Relaxed structures: ScBiRu2O6

In ScBiRu2O6, every Bi atom was replaced by As, Sb or La. Each began in the structure of ScBiRu2O6, and the atoms and the lattice relaxed within its symmetry.

ScBiRu2O6 (C2/m), unstable to distortion according to a learned potential, relaxed in PBEsol (GPAW):
{"group": "C2/m", "cell": {"a": 5.017, "b": 6.127, "c": 7.578, "beta": 98.6}, "sites": [["Bi", "2a", 0, 0, 0], ["O", "2b", 0, 0.5, 0], ["O", "2d", 0, 0.5, 0.5], ["O", "8j", 0.1543, 0.1992, 0.7353], ["Ru", "4i", 0.0176, 0.5, 0.2549], ["Sc", "2c", 0, 0, 0.5]]}

ScAsRu2O6 (C2/m), unstable to distortion according to a learned potential, relaxed in PBEsol (GPAW):
{"group": "C2/m", "cell": {"a": 4.803, "b": 6.118, "c": 7.514, "beta": 98.26}, "sites": [["As", "2a", 0, 0, 0], ["O", "2b", 0, 0.5, 0], ["O", "2d", 0, 0.5, 0.5], ["O", "8j", 0.1627, 0.1955, 0.7372], ["Ru", "4i", 0.0055, 0.5, 0.7541], ["Sc", "2c", 0, 0, 0.5]]}

ScSbRu2O6 (C2/m), unstable to distortion according to a learned potential, relaxed in PBEsol (GPAW):
{"group": "C2/m", "cell": {"a": 4.933, "b": 6.137, "c": 7.562, "beta": 98.44}, "sites": [["O", "2b", 0, 0.5, 0], ["O", "2d", 0, 0.5, 0.5], ["O", "8j", 0.152, 0.1974, 0.738], ["Ru", "4i", 0.014, 0.5, 0.2521], ["Sb", "2a", 0, 0, 0], ["Sc", "2c", 0, 0, 0.5]]}

ScLaRu2O6 (C2/m), unstable to distortion according to a learned potential, relaxed in PBEsol (GPAW):
{"group": "C2/m", "cell": {"a": 5.078, "b": 6.066, "c": 7.612, "beta": 97.76}, "sites": [["La", "2a", 0, 0, 0], ["O", "2b", 0, 0.5, 0], ["O", "2d", 0, 0.5, 0.5], ["O", "8j", 0.1467, 0.2024, 0.7366], ["Ru", "4i", 0.0318, 0.5, 0.259], ["Sc", "2c", 0, 0, 0.5]]}
